Relaxed structures: Hf8C5

The amount of Zr in Hf8C5 was varied, by putting it in place of one Hf atom (3-fold site) in cells of 52 and 13 atoms. In each cell the atoms and the lattice relaxed.

Hf8C5 (R-3m), relaxed in LDA (VASP):
{"group": "R-3m", "cell": {"a": 6.461, "c": 15.758}, "sites": [["C", "3a", 0, 0, 0], ["C", "3b", 0, 0, 0.5], ["C", "9d", 0, 0.5, 0.5], ["Hf", "6c", 0, 0, 0.2448], ["Hf", "18h", 0.0072, 0.5036, 0.7534]]}

Hf8C5 (R-3m), relaxed in TPSS (VASP):
{"group": "R-3m", "cell": {"a": 6.548, "c": 15.946}, "sites": [["C", "3a", 0, 0, 0], ["C", "3b", 0, 0, 0.5], ["C", "9d", 0, 0.5, 0.5], ["Hf", "6c", 0, 0, 0.2449], ["Hf", "18h", 0.0071, 0.5036, 0.7533]]}

Zr substituting for Hf (3-fold site) in Hf8C5 (R-3m), 3.12% Zr, relaxed in r2SCAN (VASP):
{"group": "R3m", "cell": {"a": 13.094, "c": 15.963}, "sites": [["C", "3a", 0, 0, 0.0002], ["C", "3a", 0, 0, 0.5], ["C", "9b", 0.0841, 0.1682, 0.1659], ["C", "9b", 0.1666, 0.0833, 0.8334], ["C", "9b", 0.1667, 0.3333, 0.8334], ["C", "9b", 0.1668, 0.3335, 0.3334], ["C", "18c", 0.0001, 0.25, 0.5], ["Hf", "3a", 0, 0, 0.7559], ["Hf", "9b", 0.0814, 0.1628, 0.913], ["Hf", "9b", 0.0854, 0.1709, 0.4207], ["Hf", "9b", 0.1628, 0.0814, 0.0872], ["Hf", "9b", 0.1667, 0.3335, 0.5776], ["Hf", "9b", 0.1671, 0.3342, 0.0889], ["Hf", "9b", 0.1702, 0.0851, 0.5798], ["Hf", "18c", 0.004, 0.2523, 0.2462], ["Hf", "18c", 0.0854, 0.4149, 0.4203], ["Zr", "3a", 0, 0, 0.2456]]}

Zr substituting for Hf (3-fold site) in Hf8C5 (R-3m), 3.12% Zr, relaxed in PBEsol (Quantum ESPRESSO):
{"group": "R3m", "cell": {"a": 13.023, "c": 15.878}, "sites": [["C", "3a", 0, 0, 0.0001], ["C", "3a", 0, 0, 0.5], ["C", "9b", 0.0839, 0.1678, 0.1661], ["C", "9b", 0.1666, 0.0833, 0.8334], ["C", "9b", 0.1667, 0.3333, 0.8334], ["C", "9b", 0.1667, 0.3334, 0.3334], ["C", "18c", 0.0001, 0.25, 0.5], ["Hf", "3a", 0, 0, 0.7554], ["Hf", "9b", 0.0815, 0.163, 0.9132], ["Hf", "9b", 0.0853, 0.1706, 0.4204], ["Hf", "9b", 0.1629, 0.0815, 0.087], ["Hf", "9b", 0.1667, 0.3335, 0.578], ["Hf", "9b", 0.167, 0.334, 0.0885], ["Hf", "9b", 0.1702, 0.0851, 0.5799], ["Hf", "18c", 0.0038, 0.2521, 0.2464], ["Hf", "18c", 0.0853, 0.4149, 0.4202], ["Zr", "3a", 0, 0, 0.2455]]}

Zr substituting for Hf (3-fold site) in Hf8C5 (R-3m), 12.5% Zr, relaxed in r2SCAN (VASP) (doubtful):
{"group": "R3m", "cell": {"a": 6.561, "c": 15.979}, "sites": [["C", "3a", 0, 0, 0.0003], ["C", "3a", 0, 0, 0.5002], ["C", "9b", 0.0028, 0.5014, 0.4993], ["Hf", "3a", 0, 0, 0.755], ["Hf", "9b", 0.0091, 0.5046, 0.7542], ["Hf", "9b", 0.1709, 0.3419, 0.5794], ["Zr", "3a", 0, 0, 0.246]]}

Zr substituting for Hf (3-fold site) in Hf8C5 (R-3m), 12.5% Zr, relaxed in PBEsol (Quantum ESPRESSO):
{"group": "R3m", "cell": {"a": 6.522, "c": 15.89}, "sites": [["C", "3a", 0, 0, 0.0002], ["C", "3a", 0, 0, 0.5002], ["C", "9b", 0.002, 0.501, 0.4995], ["Hf", "3a", 0, 0, 0.7547], ["Hf", "9b", 0.0084, 0.5042, 0.7539], ["Hf", "9b", 0.1706, 0.3413, 0.5796], ["Zr", "3a", 0, 0, 0.2458]]}

Zr substituting for Hf (3-fold site) in Hf8C5 (R-3m), 12.5% Zr, relaxed in LDA (VASP):
{"group": "R3m", "cell": {"a": 6.477, "c": 15.778}, "sites": [["C", "3a", 0, 0, 0.0002], ["C", "3a", 0, 0, 0.5002], ["C", "9b", 0.0024, 0.5012, 0.4994], ["Hf", "3a", 0, 0, 0.7545], ["Hf", "9b", 0.0084, 0.5042, 0.7539], ["Hf", "9b", 0.1706, 0.3412, 0.5797], ["Zr", "3a", 0, 0, 0.2463]]}

Zr substituting for Hf (3-fold site) in Hf8C5 (R-3m), 12.5% Zr, relaxed in TPSS (VASP):
{"group": "R3m", "cell": {"a": 6.564, "c": 15.97}, "sites": [["C", "3a", 0, 0, 0.0002], ["C", "3a", 0, 0, 0.5002], ["C", "9b", 0.0023, 0.5012, 0.4994], ["Hf", "3a", 0, 0, 0.7544], ["Hf", "9b", 0.0083, 0.5042, 0.7538], ["Hf", "9b", 0.1706, 0.3412, 0.5798], ["Zr", "3a", 0, 0, 0.2463]]}
